Crystal record: Co8C3N (C2/m)

This crystal was derived from Co2N (Pnnm) by replacing 75% of the N by C in an ordered pattern.

We optimised the atoms and lattice with plane-wave r2SCAN in VASP, keeping the symmetry. For comparison we relaxed it with PBEsol (VASP) and the machine-learned potential PET-OMat-S.

Computing times, on virtual CPUs of a shared Intel Xeon server
Method | k-points | One run
r2SCAN (VASP) | 8×8×8 | not given
PBEsol (VASP) | 8×8×8 | not given
OFR2 (VASP) | 8×8×8 | not given
PET-OMat-S | n/a | under 1 s on 1 CPU
PBEsol+DMFT (w2dynamics) | 8×8×8 | 10 min on 16 CPUs
One run is the wall time to compute the 12-atom cell from scratch, at fixed geometry with those k-points, plus any analysis of its bands, orbitals and charges, which differs between methods. DMFT's k-points and times are for primitive cells, which can have fewer atoms, and one run covers its bands and all the iterations of its loop.

The properties listed below are for a state with no moment on Co. The formation energy's elemental references include diamond-cubic C. The density of states is a broadened average over interpolated bands, and can be 20% or more from the value at the Fermi level itself.

data_Co8C3N
_symmetry_space_group_name_H-M 'C2/m'
_symmetry_Int_Tables_number 12
_cell_length_a 8.598
_cell_length_b 5.691
_cell_length_c 6.122
_cell_angle_alpha 90
_cell_angle_beta 134.29
_cell_angle_gamma 90
loop_
_atom_site_label
_atom_site_fract_x
_atom_site_fract_y
_atom_site_fract_z
C1 0 0.2504 0
C2 0 0.5 0.5
N1 0 0 0.5
Co1 0.3024 0.2523 0.3439
Co2 0.4564 0 0.1543
Co3 0.0404 0 0.8424

Property | Method and value
Formation energy (eV/atom) | r2SCAN gives 0.184, PBEsol gives −0.021, PET-OMat-S gives 0.057
Volume per atom (Å³) | r2SCAN gives 8.93, PBEsol gives 8.80, PET-OMat-S gives 9.15
Bulk modulus (GPa) | PET-OMat-S gives 243
Density of states within 0.4 eV of E_F (states/eV per atom) | r2SCAN gives 0.95, PBEsol gives 0.98

It has no band gap in r2SCAN, and the states at the Fermi level are mainly Co d. Dynamical mean-field theory (PBEsol+DMFT in w2dynamics; U = 8.1 eV and J = 0.88 eV on Co d; a static U of 6 eV on N p) describes the paramagnet at 600 K. Such results depend on U and J, and some true Mott insulators stay metals. The paramagnet is a Fermi liquid. It has a mass enhancement of 1.6 and no large unscreened d moment.

At 0 K, PET-OMat-S finds no imaginary vibration at the zone centre. In r2SCAN it is unstable against its elements.